Relaxed structures: W2S3Te

Sheets with different numbers of (100) layers were taken from layered W2S3Te, stacked as in the bulk. Indices refer to the conventional cell of the ordered crystal (C2/m). Each sheet stands free in vacuum, and its atoms and in-plane lattice relaxed.

W2S3Te (C2/m), relaxed in rVV10:
{"group": "C2/m", "cell": {"a": 26.58, "b": 3.308, "c": 5.682, "beta": 99.71}, "sites": [["S", "4i", 0.0738, 0, 0.777], ["S", "4i", 0.1906, 0.5, 0.3687], ["S", "4i", 0.193, 0, 0.873], ["Te", "4i", 0.0571, 0.5, 0.2645], ["W", "4i", 0.1327, 0.5, 0.9851], ["W", "4i", 0.1329, 0, 0.4956]]}

A sheet of W2S3Te (C2/m), 1 layer, relaxed in r2SCAN+D3(BJ):
6
Lattice="5.6079 0 0 0 3.2597 0 0 0 16.5597" pbc="T T F"
Te 1.226 1.63 6.54
S 4.033 0 6.953
W 2.196 0 8.48
W 4.935 1.63 8.477
S 4.042 0 10.036
S 1.225 1.63 9.968

A sheet of W2S3Te (C2/m), 1 layer, relaxed in rVV10:
6
Lattice="5.6805 0 0 0 3.3052 0 0 0 16.5597" pbc="T T F"
Te 1.243 1.653 6.506
S 4.084 0 6.932
W 2.224 0 8.483
W 4.999 1.653 8.479
S 1.241 1.653 9.993
S 4.095 0 10.062

A sheet of W2S3Te (C2/m), 2 layers, relaxed in r2SCAN+D3(BJ):
12
Lattice="5.605 0 0 0 3.2583 0 0 0 23.1056" pbc="T T F"
Te 1.222 1.629 6.551
S 4.026 0 6.963
W 2.19 0 8.49
W 4.929 1.629 8.487
S 4.036 0 10.044
S 1.221 1.629 9.979
S 2.17 0 13.126
S 4.96 1.629 13.062
W 4.067 0 14.618
W 1.2 1.629 14.615
S 4.969 1.629 16.143
Te 2.169 0 16.554

A sheet of W2S3Te (C2/m), 2 layers, relaxed in rVV10:
12
Lattice="5.682 0 0 0 3.3062 0 0 0 23.1056" pbc="T T F"
Te 1.24 1.653 6.501
S 4.082 0 6.926
W 2.221 0 8.478
W 4.997 1.653 8.473
S 1.238 1.653 9.989
S 4.092 0 10.055
S 2.199 0 13.117
S 5.027 1.653 13.051
W 4.122 0 14.632
W 1.216 1.653 14.628
S 5.037 1.653 16.179
Te 2.197 0 16.605

A sheet of W2S3Te (C2/m), 3 layers, relaxed in r2SCAN+D3(BJ):
18
Lattice="5.6026 0 0 0 3.2571 0 0 0 29.6596" pbc="T T F"
Te 1.219 1.629 6.567
S 4.022 0 6.979
W 2.187 0 8.507
W 4.925 1.629 8.504
S 1.218 1.629 9.996
S 4.032 0 10.061
S 2.175 0 13.138
S 4.963 1.629 13.075
W 4.068 0 14.631
W 1.208 1.629 14.628
S 4.973 1.629 16.152
Te 2.17 0 16.572
Te 4.615 0 19.606
S 1.812 1.629 20.026
W 2.717 0 21.548
W 5.577 1.629 21.551
S 4.61 0 23.041
S 1.822 1.629 23.107

A sheet of W2S3Te (C2/m), 3 layers, relaxed in rVV10:
18
Lattice="5.6815 0 0 0 3.3066 0 0 0 29.6596" pbc="T T F"
Te 1.23 1.653 6.498
S 4.071 0 6.924
W 2.21 0 8.475
W 4.986 1.653 8.47
S 1.228 1.653 9.986
S 4.082 0 10.052
S 5.026 1.653 13.045
S 2.199 0 13.109
W 4.119 0 14.625
W 1.219 1.653 14.621
S 5.037 1.653 16.169
Te 2.193 0 16.606
Te 4.694 0 19.608
S 1.851 1.653 20.045
W 2.769 0 21.589
W 5.669 1.653 21.592
S 4.688 0 23.103
S 1.862 1.653 23.17

A sheet of W2S3Te (C2/m), 4 layers, relaxed in r2SCAN+D3(BJ):
24
Lattice="5.6024 0 0 0 3.257 0 0 0 36.2056" pbc="T T F"
Te 1.21 1.629 6.599
S 4.013 0 7.011
W 2.178 0 8.539
W 4.916 1.629 8.536
S 1.21 1.629 10.029
S 4.023 0 10.093
S 4.954 1.629 13.098
S 2.165 0 13.161
W 4.059 0 14.654
W 1.199 1.629 14.651
S 4.964 1.629 16.175
Te 2.161 0 16.595
Te 4.617 0 19.611
S 1.814 1.629 20.031
W 2.719 0 21.552
W 5.579 1.629 21.555
S 4.613 0 23.044
S 1.824 1.629 23.107
S 2.755 0 26.112
S 5.569 1.629 26.177
W 4.6 0 27.666
W 1.862 1.629 27.669
S 2.765 0 29.194
Te 5.568 1.629 29.606

A sheet of W2S3Te (C2/m), 4 layers, relaxed in rVV10:
24
Lattice="5.6836 0 0 0 3.3072 0 0 0 36.2056" pbc="T T F"
Te 1.227 1.654 6.556
S 4.07 0 6.981
W 2.209 0 8.532
W 4.986 1.654 8.528
S 1.226 1.654 10.043
S 4.081 0 10.109
S 2.189 0 13.133
S 5.018 1.654 13.069
W 4.11 0 14.648
W 1.21 1.654 14.645
S 5.029 1.654 16.191
Te 2.184 0 16.628
Te 4.693 0 19.577
S 1.848 1.654 20.015
W 2.766 0 21.557
W 5.667 1.654 21.561
S 4.687 0 23.072
S 1.858 1.654 23.136
S 2.795 0 26.097
S 5.651 1.654 26.163
W 4.668 0 27.673
W 1.891 1.654 27.678
S 2.806 0 29.224
Te 5.649 1.654 29.65
